Trigonal Sr8RuRhO12 from first principles

This crystal was derived from Sr4IrO6 (R-3c) by replacing 50% of the Ir by Ru in an ordered pattern, then replacing Ir by Rh.

Method
r2SCAN: meta-GGA DFT (VASP), gave the structure
HSE06: hybrid DFT (VASP), at the r2SCAN geometry
PBEsol: plane-wave DFT (VASP), relaxed for itself
MACE-MPA-0: machine-learned potential, relaxed for itself

Computing times, on virtual CPUs of a shared Intel Xeon server
Method | k-points | One run
r2SCAN (VASP) | 4×4×4 | 4.3 min on 16 CPUs
PBEsol (VASP) | 4×4×4 | 2.7 min on 12 CPUs
HSE06 (VASP) | 3×3×3 | 59 min on 16 CPUs
MACE-MPA-0 | n/a | 1 s on 1 CPU
One run is the wall time to compute the 22-atom cell from scratch, at fixed geometry with those k-points, plus any analysis of its bands, orbitals and charges, which differs between methods.

The spins were started parallel, and another order may lie lower.

Structure
The crystal is trigonal, R-3 (No. 148, hexagonal axes), with a = 9.743 Å, c = 11.934 Å. Its sites are O 18f (0.0223, 0.1872, 0.3982), 18f (0.1794, 0.0302, 0.0969); Sr 6c (0, 0, 0.2552), 18f (0.0081, 0.3721, 0.2502); Ru 3a (0, 0, 0); Rh 3b (0, 0, 1/2).

Properties
Property | r2SCAN | HSE06 | PBEsol | MACE-MPA-0
Band gap (eV) | 0.54 | 1.69 | 0.15 | n/a
Formation energy (eV/atom) | −2.607 | n/a | −2.431 | −2.451
Spin moment per atom (μB) | 0.14 | 0.14 | 0.14 | n/a
Volume per atom (Å³) | 14.86 | n/a | 14.50 | 15.20
Bulk modulus (GPa) | n/a | n/a | n/a | 93

In r2SCAN the valence edge is mainly Rh d and O p; the conduction edge is mainly Ru d and O p. PBEsol+DMFT in the program w2dynamics has no result, as its self-consistent loop didn't settle.

Stability
At 0 K, MACE-MPA-0 finds no imaginary vibration at the zone centre.